Relaxed structures: MgGeO3

The amount of In in MgGeO3 was varied, by putting it in place of one Ge atom in cells of 60, 30 and 20 atoms. In each cell the atoms and the lattice relaxed.

MgGeO3 (Cmcm), relaxed in r2SCAN+D3(BJ):
{"group": "Cmcm", "cell": {"a": 2.801, "b": 9.301, "c": 6.907}, "sites": [["Ge", "4a", 0, 0, 0], ["Mg", "4c", 0, 0.2594, 0.75], ["O", "4c", 0, 0.0832, 0.25], ["O", "8f", 0, 0.3687, 0.0602]]}

MgGeO3 (Cmcm), relaxed in HSE12s:
{"group": "Cmcm", "cell": {"a": 2.787, "b": 9.278, "c": 6.88}, "sites": [["Ge", "4a", 0, 0, 0], ["Mg", "4c", 0, 0.2604, 0.75], ["O", "4c", 0, 0.0826, 0.25], ["O", "8f", 0, 0.3701, 0.0601]]}

In substituting for Ge in MgGeO3 (Cmcm), 8.33% In, spin-polarized, relaxed in r2SCAN:
{"group": "C2/m", "cell": {"a": 16.689, "b": 8.516, "c": 9.408, "beta": 123.22}, "sites": [["Ge", "2d", 0, 0.5, 0.5], ["Ge", "4g", 0, 0.3355, 0], ["Ge", "4h", 0, 0.165, 0.5], ["Ge", "4i", 0.2466, 0.5, 0.7406], ["Ge", "8j", 0.2496, 0.3329, 0.2487], ["In", "2a", 0, 0, 0], ["Mg", "4i", 0.1182, 0.5, 0.3536], ["Mg", "4i", 0.1382, 0, 0.8769], ["Mg", "8j", 0.1211, 0.3338, 0.8581], ["Mg", "8j", 0.1322, 0.1686, 0.3755], ["O", "4i", 0.029, 0.5, 0.8989], ["O", "4i", 0.033, 0, 0.4038], ["O", "4i", 0.123, 0.5, 0.7045], ["O", "4i", 0.1348, 0, 0.2313], ["O", "4i", 0.221, 0.5, 0.0895], ["O", "4i", 0.2228, 0, 0.595], ["O", "8j", 0.0309, 0.3341, 0.4021], ["O", "8j", 0.0355, 0.1886, 0.8962], ["O", "8j", 0.1245, 0.1654, 0.7079], ["O", "8j", 0.1255, 0.3322, 0.2088], ["O", "8j", 0.2174, 0.3286, 0.5858], ["O", "8j", 0.2237, 0.1634, 0.0963]]}

In substituting for Ge in MgGeO3 (Cmcm), 8.33% In, spin-polarized, relaxed in PBEsol:
{"group": "C2/m", "cell": {"a": 16.728, "b": 8.545, "c": 9.435, "beta": 123.33}, "sites": [["Ge", "2d", 0, 0.5, 0.5], ["Ge", "4g", 0, 0.3354, 0], ["Ge", "4h", 0, 0.1653, 0.5], ["Ge", "4i", 0.2467, 0.5, 0.7411], ["Ge", "8j", 0.2498, 0.3329, 0.2491], ["In", "2a", 0, 0, 0], ["Mg", "4i", 0.1197, 0.5, 0.3551], ["Mg", "4i", 0.1361, 0, 0.8749], ["Mg", "8j", 0.1217, 0.3338, 0.8595], ["Mg", "8j", 0.1305, 0.1688, 0.3733], ["O", "4i", 0.0288, 0.5, 0.898], ["O", "4i", 0.0323, 0, 0.402], ["O", "4i", 0.123, 0.5, 0.7055], ["O", "4i", 0.1346, 0, 0.231], ["O", "4i", 0.2213, 0.5, 0.089], ["O", "4i", 0.2225, 0, 0.5937], ["O", "8j", 0.031, 0.3341, 0.4015], ["O", "8j", 0.0346, 0.1881, 0.8942], ["O", "8j", 0.1244, 0.1656, 0.7082], ["O", "8j", 0.1257, 0.3324, 0.2091], ["O", "8j", 0.2173, 0.329, 0.585], ["O", "8j", 0.2237, 0.1636, 0.0953]]}

In substituting for Ge in MgGeO3 (Cmcm), 8.33% In, spin-polarized, relaxed in r2SCAN+D3(BJ):
{"group": "C2/m", "cell": {"a": 16.638, "b": 8.487, "c": 9.363, "beta": 123.29}, "sites": [["Ge", "2d", 0, 0.5, 0.5], ["Ge", "4g", 0, 0.3358, 0], ["Ge", "4h", 0, 0.1653, 0.5], ["Ge", "4i", 0.2468, 0.5, 0.741], ["Ge", "8j", 0.2497, 0.3329, 0.2492], ["In", "2a", 0, 0, 0], ["Mg", "4i", 0.1198, 0.5, 0.3562], ["Mg", "4i", 0.136, 0, 0.875], ["Mg", "8j", 0.1226, 0.334, 0.8609], ["Mg", "8j", 0.1306, 0.1686, 0.3744], ["O", "4i", 0.0292, 0.5, 0.8987], ["O", "4i", 0.0325, 0, 0.4024], ["O", "4i", 0.1233, 0.5, 0.7052], ["O", "4i", 0.1348, 0, 0.2311], ["O", "4i", 0.2209, 0.5, 0.0889], ["O", "4i", 0.2225, 0, 0.594], ["O", "8j", 0.0311, 0.3341, 0.4019], ["O", "8j", 0.035, 0.1882, 0.8948], ["O", "8j", 0.1245, 0.1657, 0.7078], ["O", "8j", 0.1256, 0.3323, 0.2088], ["O", "8j", 0.2171, 0.329, 0.5851], ["O", "8j", 0.2232, 0.1638, 0.0951]]}

In substituting for Ge in MgGeO3 (Cmcm), 8.33% In, spin-polarized, relaxed in HSE06:
{"group": "C2/m", "cell": {"a": 16.705, "b": 8.507, "c": 9.4, "beta": 123.3}, "sites": [["Ge", "2d", 0, 0.5, 0.5], ["Ge", "4g", 0, 0.3366, 0], ["Ge", "4h", 0, 0.1642, 0.5], ["Ge", "4i", 0.247, 0.5, 0.7407], ["Ge", "8j", 0.2491, 0.3327, 0.2482], ["In", "2a", 0, 0, 0], ["Mg", "4i", 0.1183, 0.5, 0.3532], ["Mg", "4i", 0.1421, 0, 0.8784], ["Mg", "8j", 0.12, 0.3336, 0.8549], ["Mg", "8j", 0.134, 0.1681, 0.3773], ["O", "4i", 0.0288, 0.5, 0.8989], ["O", "4i", 0.0328, 0, 0.4046], ["O", "4i", 0.1235, 0.5, 0.7038], ["O", "4i", 0.1346, 0, 0.2311], ["O", "4i", 0.2201, 0.5, 0.0892], ["O", "4i", 0.2239, 0, 0.5968], ["O", "8j", 0.03, 0.3338, 0.4014], ["O", "8j", 0.0345, 0.189, 0.8962], ["O", "8j", 0.125, 0.332, 0.2079], ["O", "8j", 0.1253, 0.1653, 0.7084], ["O", "8j", 0.2177, 0.3282, 0.5866], ["O", "8j", 0.2228, 0.163, 0.0963]]}

In substituting for Ge in MgGeO3 (Cmcm), 8.33% In, spin-polarized, relaxed in HSE12s:
{"group": "C2/m", "cell": {"a": 16.642, "b": 8.452, "c": 9.328, "beta": 123.47}, "sites": [["Ge", "2d", 0, 0.5, 0.5], ["Ge", "4g", 0, 0.3373, 0], ["Ge", "4h", 0, 0.1643, 0.5], ["Ge", "4i", 0.247, 0.5, 0.7408], ["Ge", "8j", 0.2493, 0.3327, 0.2488], ["In", "2a", 0, 0, 0], ["Mg", "4i", 0.1208, 0.5, 0.3561], ["Mg", "4i", 0.1428, 0, 0.8787], ["Mg", "8j", 0.1211, 0.3336, 0.8567], ["Mg", "8j", 0.1319, 0.1681, 0.3752], ["O", "4i", 0.0287, 0.5, 0.8989], ["O", "4i", 0.0323, 0, 0.4043], ["O", "4i", 0.1237, 0.5, 0.704], ["O", "4i", 0.1351, 0, 0.2309], ["O", "4i", 0.2198, 0.5, 0.0888], ["O", "4i", 0.2231, 0, 0.5963], ["O", "8j", 0.0295, 0.3335, 0.4012], ["O", "8j", 0.0327, 0.1885, 0.894], ["O", "8j", 0.1253, 0.3323, 0.2074], ["O", "8j", 0.1255, 0.1655, 0.7083], ["O", "8j", 0.2169, 0.3286, 0.586], ["O", "8j", 0.2221, 0.1634, 0.0957]]}

In substituting for Ge in MgGeO3 (Cmcm), 16.7% In, spin-polarized, relaxed in r2SCAN:
{"group": "C2/m", "cell": {"a": 9.417, "b": 8.611, "c": 7.038, "beta": 91.53}, "sites": [["Ge", "2c", 0, 0, 0.5], ["Ge", "4g", 0, 0.339, 0], ["Ge", "4h", 0, 0.3324, 0.5], ["In", "2a", 0, 0, 0], ["Mg", "4i", 0.2329, 0.5, 0.7271], ["Mg", "8j", 0.2423, 0.1684, 0.7441], ["O", "4i", 0.0948, 0, 0.7342], ["O", "4i", 0.1291, 0.5, 0.0612], ["O", "4i", 0.1294, 0.5, 0.4456], ["O", "8j", 0.0833, 0.3329, 0.7475], ["O", "8j", 0.1291, 0.1673, 0.4386], ["O", "8j", 0.1379, 0.1901, 0.0703]]}

In substituting for Ge in MgGeO3 (Cmcm), 16.7% In, spin-polarized, relaxed in PBEsol:
{"group": "C2/m", "cell": {"a": 9.455, "b": 8.634, "c": 7.04, "beta": 91.75}, "sites": [["Ge", "2c", 0, 0, 0.5], ["Ge", "4g", 0, 0.3383, 0], ["Ge", "4h", 0, 0.3328, 0.5], ["In", "2a", 0, 0, 0], ["Mg", "4i", 0.2332, 0.5, 0.7334], ["Mg", "8j", 0.2422, 0.1684, 0.7428], ["O", "4i", 0.0954, 0, 0.7351], ["O", "4i", 0.13, 0.5, 0.0607], ["O", "4i", 0.1302, 0.5, 0.4465], ["O", "8j", 0.0837, 0.3327, 0.7483], ["O", "8j", 0.1298, 0.1674, 0.4397], ["O", "8j", 0.1385, 0.1893, 0.0716]]}

In substituting for Ge in MgGeO3 (Cmcm), 16.7% In, spin-polarized, relaxed in r2SCAN+D3(BJ):
{"group": "C2/m", "cell": {"a": 9.374, "b": 8.58, "c": 7.012, "beta": 91.58}, "sites": [["Ge", "2c", 0, 0, 0.5], ["Ge", "4g", 0, 0.3388, 0], ["Ge", "4h", 0, 0.3326, 0.5], ["In", "2a", 0, 0, 0], ["Mg", "4i", 0.2337, 0.5, 0.7314], ["Mg", "8j", 0.2428, 0.1682, 0.7418], ["O", "4i", 0.0948, 0, 0.7344], ["O", "4i", 0.1298, 0.5, 0.0614], ["O", "4i", 0.13, 0.5, 0.4458], ["O", "8j", 0.0832, 0.3328, 0.748], ["O", "8j", 0.1297, 0.1675, 0.4389], ["O", "8j", 0.1386, 0.1895, 0.0711]]}

In substituting for Ge in MgGeO3 (Cmcm), 16.7% In, spin-polarized, relaxed in HSE12s:
{"group": "C2/m", "cell": {"a": 9.318, "b": 8.581, "c": 7.023, "beta": 90.5}, "sites": [["Ge", "2c", 0, 0, 0.5], ["Ge", "4g", 0, 0.3422, 0], ["Ge", "4h", 0, 0.331, 0.5], ["In", "2a", 0, 0, 0], ["Mg", "4i", 0.2287, 0.5, 0.2982], ["Mg", "8j", 0.2403, 0.1696, 0.2449], ["O", "4i", 0.0938, 0, 0.2693], ["O", "4i", 0.1282, 0.5, 0.5608], ["O", "4i", 0.1285, 0.5, 0.9435], ["O", "8j", 0.0815, 0.3338, 0.2571], ["O", "8j", 0.1279, 0.1667, 0.5694], ["O", "8j", 0.1375, 0.1926, 0.9461]]}

In substituting for Ge in MgGeO3 (Cmcm), 25% In, spin-polarized, relaxed in r2SCAN:
{"group": "P-1", "cell": {"a": 5.055, "b": 5.834, "c": 7.558, "alpha": 69.62, "beta": 81.6, "gamma": 72.51}, "sites": [["Ge", "1c", 0, 0.5, 0], ["Ge", "2i", 0.0144, 0.7438, 0.5071], ["In", "1a", 0, 0, 0], ["Mg", "2i", 0.4572, 0.5215, 0.2054], ["Mg", "2i", 0.4806, 0.9648, 0.3026], ["O", "2i", 0.1705, 0.3183, 0.2502], ["O", "2i", 0.1934, 0.8109, 0.2711], ["O", "2i", 0.2451, 0.3989, 0.5601], ["O", "2i", 0.25, 0.924, 0.5622], ["O", "2i", 0.2636, 0.6796, 0.942], ["O", "2i", 0.2711, 0.2452, 0.9153]]}

In substituting for Ge in MgGeO3 (Cmcm), 25% In, spin-polarized, relaxed in PBEsol:
{"group": "P-1", "cell": {"a": 5.065, "b": 5.847, "c": 7.561, "alpha": 69.58, "beta": 81.62, "gamma": 72.61}, "sites": [["Ge", "1c", 0, 0.5, 0], ["Ge", "2i", 0.0141, 0.744, 0.507], ["In", "1a", 0, 0, 0], ["Mg", "2i", 0.458, 0.5207, 0.2075], ["Mg", "2i", 0.4813, 0.9672, 0.3003], ["O", "2i", 0.1713, 0.3183, 0.2498], ["O", "2i", 0.194, 0.8119, 0.2703], ["O", "2i", 0.2471, 0.399, 0.5592], ["O", "2i", 0.2513, 0.9238, 0.5621], ["O", "2i", 0.2652, 0.6804, 0.9416], ["O", "2i", 0.2719, 0.2447, 0.9157]]}

In substituting for Ge in MgGeO3 (Cmcm), 25% In, spin-polarized, relaxed in r2SCAN+D3(BJ):
{"group": "P-1", "cell": {"a": 5.031, "b": 5.814, "c": 7.522, "alpha": 69.63, "beta": 81.72, "gamma": 72.53}, "sites": [["Ge", "1c", 0, 0.5, 0], ["Ge", "2i", 0.0143, 0.744, 0.5072], ["In", "1a", 0, 0, 0], ["Mg", "2i", 0.4588, 0.5199, 0.2079], ["Mg", "2i", 0.4816, 0.9661, 0.3004], ["O", "2i", 0.1707, 0.3183, 0.2501], ["O", "2i", 0.1931, 0.811, 0.2711], ["O", "2i", 0.2466, 0.3994, 0.5603], ["O", "2i", 0.2512, 0.9231, 0.5627], ["O", "2i", 0.2644, 0.6797, 0.9418], ["O", "2i", 0.2729, 0.2441, 0.9153]]}

In substituting for Ge in MgGeO3 (Cmcm), 25% In, spin-polarized, relaxed in HSE12s:
{"group": "P-1", "cell": {"a": 5.033, "b": 5.795, "c": 7.497, "alpha": 69.67, "beta": 81.59, "gamma": 72.28}, "sites": [["Ge", "1c", 0, 0.5, 0], ["Ge", "2i", 0.014, 0.7435, 0.5073], ["In", "1a", 0, 0, 0], ["Mg", "2i", 0.4555, 0.5199, 0.2049], ["Mg", "2i", 0.4788, 0.9613, 0.3053], ["O", "2i", 0.1699, 0.3171, 0.25], ["O", "2i", 0.1929, 0.81, 0.2715], ["O", "2i", 0.2419, 0.3985, 0.5614], ["O", "2i", 0.2479, 0.9238, 0.5624], ["O", "2i", 0.2609, 0.6782, 0.9429], ["O", "2i", 0.2694, 0.246, 0.9132]]}
